Relaxed structures: Y2TiMoCSi2

The Ti and Mo atoms of Y2TiMoCSi2 were arranged in different patterns on the sites that they share. All patterns used one cell of 21 atoms with 6 of these sites, and the atoms and the lattice relaxed.

Y2TiMoCSi2 (Cm), Cm order with 100% unlike pairs, relaxed in r2SCAN:
{"group": "Cm", "cell": {"a": 11.129, "b": 3.864, "c": 7.123, "beta": 125.14}, "sites": [["C", "2a", 0.4286, 0, 0.7042], ["Mo", "2a", 0.1361, 0.5, 0.7953], ["Si", "2a", 0.056, 0.5, 0.3685], ["Si", "2a", 0.2925, 0, 0.0434], ["Ti", "2a", 0.2208, 0, 0.6239], ["Y", "2a", 0.3605, 0.5, 0.4133], ["Y", "2a", 0.4968, 0.5, 0.9947]]}

Y2TiMoCSi2 (Cm), Cm order with 100% unlike pairs, relaxed in PBEsol:
{"group": "Cm", "cell": {"a": 11.093, "b": 3.777, "c": 7.078, "beta": 124.9}, "sites": [["C", "2a", 0.4277, 0, 0.7031], ["Mo", "2a", 0.1353, 0.5, 0.7943], ["Si", "2a", 0.0542, 0.5, 0.3666], ["Si", "2a", 0.2947, 0, 0.0457], ["Ti", "2a", 0.2217, 0, 0.6248], ["Y", "2a", 0.3594, 0.5, 0.4145], ["Y", "2a", 0.4984, 0.5, 0.9942]]}

Y2TiMoCSi2 (P1), spin-polarized, relaxed in PBEsol:
21
Lattice="-4.1522 0.0114 5.7655 5.5708 -5.688 0.0442 5.5423 5.6603 0.0465" pbc="T T T"
Y -0.001 0.003 0.043
Y 5.531 -1.916 0.078
Y 5.552 1.885 0.091
Mo 3.176 -3.799 1.245
Ti 3.194 0.014 1.271
Mo 3.2 3.768 1.254
C 5.102 -3.8 1.758
C 5.136 -0.02 1.758
C 5.133 3.774 1.789
Mo 1.517 -1.886 2.218
Ti 1.49 1.896 2.216
Ti 7.087 -0.035 2.251
Y 4.696 -1.901 3.435
Y -0.871 -0.003 3.41
Y 4.69 1.885 3.451
Si 2.286 -3.761 3.688
Si 2.268 -0.023 3.725
Si 2.289 3.773 3.711
Si -1.732 1.933 5.523
Si -1.718 -1.902 5.557
Si 3.864 -0.028 5.588

Y2TiMoCSi2 (Cm), Cm order with 33% unlike pairs, spin-polarized, relaxed in r2SCAN:
{"group": "Cm", "cell": {"a": 11.136, "b": 11.576, "c": 7.154, "beta": 125.27}, "sites": [["C", "2a", 0.2534, 0.5, 0.6989], ["C", "4b", 0.2657, 0.1676, 0.7054], ["Mo", "2a", 0.0512, 0.5, 0.6197], ["Mo", "4b", 0.4695, 0.1679, 0.7871], ["Si", "2a", 0.1246, 0.5, 0.0362], ["Si", "2a", 0.3874, 0.5, 0.3578], ["Si", "4b", 0.1305, 0.1683, 0.0436], ["Si", "4b", 0.3932, 0.1664, 0.3678], ["Ti", "2a", 0.4644, 0.5, 0.7854], ["Ti", "4b", 0.0566, 0.1649, 0.6224], ["Y", "2a", 0.192, 0, 0.4116], ["Y", "2a", 0.3335, 0, 0.9955], ["Y", "4b", 0.1903, 0.3336, 0.4101], ["Y", "4b", 0.3314, 0.3322, 0.9938]]}

Y2TiMoCSi2 (Cm), Cm order with 33% unlike pairs, spin-polarized, relaxed in PBEsol:
{"group": "Cm", "cell": {"a": 11.103, "b": 11.365, "c": 7.102, "beta": 125.2}, "sites": [["C", "2a", 0.2544, 0.5, 0.6996], ["C", "4b", 0.2648, 0.1677, 0.7041], ["Mo", "2a", 0.0516, 0.5, 0.6195], ["Mo", "4b", 0.4693, 0.1685, 0.7879], ["Si", "2a", 0.1257, 0.5, 0.0379], ["Si", "2a", 0.387, 0.5, 0.3586], ["Si", "4b", 0.1314, 0.1674, 0.0443], ["Si", "4b", 0.3922, 0.1664, 0.3663], ["Ti", "2a", 0.4628, 0.5, 0.7846], ["Ti", "4b", 0.0576, 0.1652, 0.6223], ["Y", "2a", 0.1923, 0, 0.413], ["Y", "2a", 0.3339, 0, 0.9949], ["Y", "4b", 0.1903, 0.3339, 0.4107], ["Y", "4b", 0.3309, 0.3326, 0.993]]}
